Relaxed structures: LaYO3

Films of LaYO3 with (11-20) faces were cut to different thicknesses. Each has the bulk's composition, and bare surfaces. Indices refer to the conventional cell of the ordered crystal (P-3m1). The in-plane lattice was held at the bulk's, and all atoms relaxed.

The (11-20) surface of LaYO3 (P-3m1), 3.8 Å film, relaxed in PBEsol (Quantum ESPRESSO):
20
Lattice="11.8352 0 0 0 6.5466 0 0 0 14.8882" pbc="T T F"
O 11.097 1.115 6.4
O 0.738 5.431 6.4
O 5.087 1.076 6.462
O 6.748 5.471 6.462
La 7.416 1.196 6.576
La 4.419 5.351 6.576
Y 1.41 1.079 6.828
Y 10.425 5.467 6.828
O 2.843 3.082 6.947
O 8.993 3.464 6.947
O 8.993 0.191 7.941
O 2.843 6.356 7.941
Y 10.425 2.194 8.06
Y 1.41 4.353 8.06
La 4.419 2.078 8.313
La 7.416 4.469 8.313
O 6.748 2.198 8.426
O 5.087 4.349 8.426
O 0.738 2.158 8.488
O 11.097 4.389 8.488

The (11-20) surface of LaYO3 (P-3m1), 5.7 Å film, relaxed in PBEsol (Quantum ESPRESSO):
30
Lattice="11.8352 0 0 0 6.5466 0 0 0 16.7763" pbc="T T F"
O 5.108 1.057 6.353
O 6.727 5.489 6.353
O 10.845 0.965 6.456
La 7.399 1.058 6.494
La 4.436 5.489 6.494
O 0.99 5.581 6.456
Y 1.207 1.182 6.622
Y 10.628 5.364 6.622
O 2.645 2.987 6.861
O 9.19 3.56 6.861
O 8.803 0.071 8.388
O 0.582 2.089 8.388
La 4.289 2.124 8.388
O 6.81 2.101 8.388
Y 10.242 2.24 8.388
Y 1.594 4.307 8.388
O 5.026 4.446 8.388
La 7.547 4.423 8.388
O 11.254 4.457 8.388
O 3.032 6.476 8.388
O 2.645 2.987 9.915
O 9.19 3.56 9.915
Y 1.207 1.182 10.154
Y 10.628 5.364 10.154
O 10.845 0.965 10.321
La 7.399 1.058 10.283
La 4.436 5.489 10.283
O 0.99 5.581 10.321
O 5.108 1.057 10.423
O 6.727 5.489 10.423

The (11-20) surface of LaYO3 (P-3m1), 7.6 Å film, relaxed in PBEsol (Quantum ESPRESSO):
40
Lattice="11.8352 0 0 0 6.5466 0 0 0 18.6645" pbc="T T F"
O 5.108 1.067 6.309
O 6.727 5.48 6.309
La 7.412 1.111 6.451
O 11.042 1.062 6.53
La 4.423 5.436 6.451
O 0.793 5.485 6.53
Y 1.38 1.11 6.789
Y 10.456 5.436 6.789
O 2.747 3.11 6.856
O 9.088 3.437 6.856
O 8.916 0.015 8.128
O 2.919 6.532 8.128
Y 10.405 2.19 8.244
Y 1.43 4.356 8.244
La 4.361 2.133 8.253
O 6.802 2.129 8.309
O 5.033 4.418 8.309
La 7.474 4.414 8.253
O 0.839 2.188 8.509
O 10.996 4.359 8.509
O 10.996 1.086 10.155
O 0.839 5.461 10.155
Y 1.43 1.083 10.42
O 5.033 1.145 10.356
La 7.474 1.141 10.412
La 4.361 5.406 10.412
O 6.802 5.402 10.356
Y 10.405 5.464 10.42
O 2.919 3.258 10.537
O 8.916 3.288 10.537
O 9.088 0.163 11.809
O 2.747 6.383 11.809
Y 10.456 2.163 11.876
Y 1.38 4.383 11.876
O 0.793 2.212 12.135
O 11.042 4.335 12.135
La 4.423 2.163 12.213
La 7.412 4.384 12.213
O 6.727 2.206 12.355
O 5.108 4.34 12.355
